Computed properties of FeNbTe4 (Pm)

The starting structure is that of WTe2 (Pmn2_1), with W replaced by equal parts of Fe and Nb in one ordered arrangement.

Method
Structure relaxed by rev-vdW-DF2 in the program VASP.

Computing times, on virtual CPUs of a shared server
Method | k-points | One run
rev-vdW-DF2 (VASP) | 5×9×3 | 2.9 min on 12 CPUs
One run is the wall time to compute the 12-atom cell from scratch, at fixed geometry with those k-points, plus any analysis of its bands, orbitals and charges, which differs between methods.

A machine-learned potential finds that this structure, once disturbed, distorts and gains at least 11 meV per atom. The density of states is a broadened average over interpolated bands, and can be 20% or more from the value at the Fermi level itself. The properties listed below are for a state with no moment on Fe.

Structure
The crystal is monoclinic (Pm). Its primitive cell in POSCAR format:
FeNbTe4
1.0
0 6.2319 0.0019
3.6381 0 0
0 0.0369 -12.9603
Fe Nb Te
2 2 8
Direct
0.9971 0.5 0.5109
0.6012 0 0.506
0.0001 0 0.0105
0.4006 0.5 0.0037
0.7815 0.5 0.8803
0.2121 0 0.4121
0.7115 0.5 0.378
0.2949 0 0.8483
0.8849 0 0.6386
0.11 0.5 0.1661
0.6192 0 0.1334
0.3869 0.5 0.6029

Properties
Method | Formation energy (eV/atom) | Volume per atom (Å³) | Density of states within 0.4 eV of E_F (states/eV per atom)
rev-vdW-DF2 | −0.267 | 24.49 | 0.67

It has no band gap in rev-vdW-DF2, and the states at the Fermi level are mainly Fe d, Nb d and Te p.